Relaxed structures: InCu7O4

Biaxial strain was applied to InCu7O4 in the (001) plane. Positive strain is tensile. Indices refer to the conventional cell of the ordered crystal (C2/m). The atoms and the rest of the lattice relaxed, so that the only stress is the imposed one.

InCu7O4 (C2/m), -1% biaxial strain in the (001) plane, relaxed in r2SCAN:
{"group": "C2/m", "cell": {"a": 6.292, "b": 5.909, "c": 9.241, "beta": 100.13}, "sites": [["Cu", "2a", 0, 0, 0], ["Cu", "2c", 0, 0, 0.5], ["Cu", "2d", 0, 0.5, 0.5], ["Cu", "8j", 0.2135, 0.2452, 0.2772], ["In", "2b", 0, 0.5, 0], ["O", "4i", 0.2173, 0, 0.1587], ["O", "4i", 0.2224, 0.5, 0.393]]}

InCu7O4 (C2/m), -1% biaxial strain in the (001) plane, relaxed in PBEsol:
{"group": "C2/m", "cell": {"a": 6.217, "b": 5.85, "c": 9.294, "beta": 101.18}, "sites": [["Cu", "2a", 0, 0, 0], ["Cu", "2c", 0, 0, 0.5], ["Cu", "2d", 0, 0.5, 0.5], ["Cu", "8j", 0.2145, 0.243, 0.2783], ["In", "2b", 0, 0.5, 0], ["O", "4i", 0.2188, 0.5, 0.3919], ["O", "4i", 0.223, 0, 0.1585]]}

InCu7O4 (C2/m), -2% biaxial strain in the (001) plane, relaxed in r2SCAN:
{"group": "C2/m", "cell": {"a": 6.228, "b": 5.849, "c": 9.398, "beta": 100.22}, "sites": [["Cu", "2a", 0, 0, 0], ["Cu", "2c", 0, 0, 0.5], ["Cu", "2d", 0, 0.5, 0.5], ["Cu", "8j", 0.2128, 0.2446, 0.2771], ["In", "2b", 0, 0.5, 0], ["O", "4i", 0.2166, 0, 0.1582], ["O", "4i", 0.2213, 0.5, 0.3924]]}

InCu7O4 (C2/m), -2% biaxial strain in the (001) plane, relaxed in PBEsol:
{"group": "C2/m", "cell": {"a": 6.154, "b": 5.791, "c": 9.449, "beta": 101.33}, "sites": [["Cu", "2a", 0, 0, 0], ["Cu", "2c", 0, 0, 0.5], ["Cu", "2d", 0, 0.5, 0.5], ["Cu", "8j", 0.2136, 0.2423, 0.2783], ["In", "2b", 0, 0.5, 0], ["O", "4i", 0.2174, 0.5, 0.3914], ["O", "4i", 0.2225, 0, 0.1581]]}

InCu7O4 (C2/m), -3% biaxial strain in the (001) plane, relaxed in r2SCAN (doubtful):
{"group": "C2/m", "cell": {"a": 6.164, "b": 5.79, "c": 9.554, "beta": 100.31}, "sites": [["Cu", "2a", 0, 0, 0], ["Cu", "2c", 0, 0, 0.5], ["Cu", "2d", 0, 0.5, 0.5], ["Cu", "8j", 0.212, 0.2441, 0.277], ["In", "2b", 0, 0.5, 0], ["O", "4i", 0.2158, 0, 0.1577], ["O", "4i", 0.2202, 0.5, 0.3919]]}

InCu7O4 (C2/m), -3% biaxial strain in the (001) plane, relaxed in PBEsol:
{"group": "C2/m", "cell": {"a": 6.092, "b": 5.732, "c": 9.606, "beta": 101.48}, "sites": [["Cu", "2a", 0, 0, 0], ["Cu", "2c", 0, 0, 0.5], ["Cu", "2d", 0, 0.5, 0.5], ["Cu", "8j", 0.2126, 0.2417, 0.2782], ["In", "2b", 0, 0.5, 0], ["O", "4i", 0.216, 0.5, 0.391], ["O", "4i", 0.2219, 0, 0.1578]]}

InCu7O4 (C2/m), -3% biaxial strain in the (001) plane, other dimensions held, relaxed in r2SCAN:
{"group": "C2/m", "cell": {"a": 6.165, "b": 5.79, "c": 9.077, "beta": 99.77}, "sites": [["Cu", "2a", 0, 0, 0], ["Cu", "2c", 0, 0, 0.5], ["Cu", "2d", 0, 0.5, 0.5], ["Cu", "8j", 0.217, 0.2455, 0.2747], ["In", "2b", 0, 0.5, 0], ["O", "4i", 0.2225, 0.5, 0.3923], ["O", "4i", 0.2269, 0, 0.1548]]}

InCu7O4 (C2/m), -3% biaxial strain in the (001) plane, other dimensions held, relaxed in PBEsol:
{"group": "C2/m", "cell": {"a": 6.091, "b": 5.732, "c": 9.129, "beta": 100.62}, "sites": [["Cu", "2a", 0, 0, 0], ["Cu", "2c", 0, 0, 0.5], ["Cu", "2d", 0, 0.5, 0.5], ["Cu", "8j", 0.2174, 0.2433, 0.2756], ["In", "2b", 0, 0.5, 0], ["O", "4i", 0.2191, 0.5, 0.391], ["O", "4i", 0.2323, 0, 0.1544]]}
